Relaxed structures: Nb3WS8

In Nb3WS8, a fraction x of the W atoms was replaced by Sn. Every composition used one cell of 24 atoms with 2 of these sites, and the atoms and the lattice relaxed.

Nb3WS8 (Cm), relaxed in rev-vdW-DF2 (Quantum ESPRESSO):
{"group": "Cm", "cell": {"a": 5.698, "b": 3.288, "c": 24.341, "beta": 94.54}, "sites": [["Nb", "2a", 0.2497, 0, 0.7496], ["Nb", "2a", 0.4994, 0, 0.499], ["Nb", "2a", 0.4998, 0.5, 0.0002], ["S", "2a", 0.0615, 0.5, 0.6847], ["S", "2a", 0.0619, 0, 0.1864], ["S", "2a", 0.1047, 0, 0.3129], ["S", "2a", 0.1054, 0.5, 0.8149], ["S", "2a", 0.3111, 0.5, 0.434], ["S", "2a", 0.3117, 0, 0.9353], ["S", "2a", 0.355, 0.5, 0.5642], ["S", "2a", 0.3555, 0, 0.0655], ["W", "2a", 0.2499, 0.5, 0.2496]]}

Nb3SnS8 (Cm), relaxed in rev-vdW-DF2 (Quantum ESPRESSO):
{"group": "Cm", "cell": {"a": 5.882, "b": 3.396, "c": 24.134, "beta": 94.53}, "sites": [["Nb", "2a", 0.0004, 0.5, 0.5004], ["Nb", "2a", 0.2496, 0, 0.7493], ["Nb", "2a", 0.4986, 0.5, 0.9983], ["S", "2a", 0.0586, 0, 0.1818], ["S", "2a", 0.0622, 0.5, 0.6852], ["S", "2a", 0.1041, 0.5, 0.8137], ["S", "2a", 0.1092, 0, 0.3192], ["S", "2a", 0.3114, 0, 0.9341], ["S", "2a", 0.3131, 0.5, 0.4365], ["S", "2a", 0.353, 0, 0.0626], ["S", "2a", 0.3548, 0.5, 0.5649], ["Sn", "2a", 0.2505, 0.5, 0.2505]]}
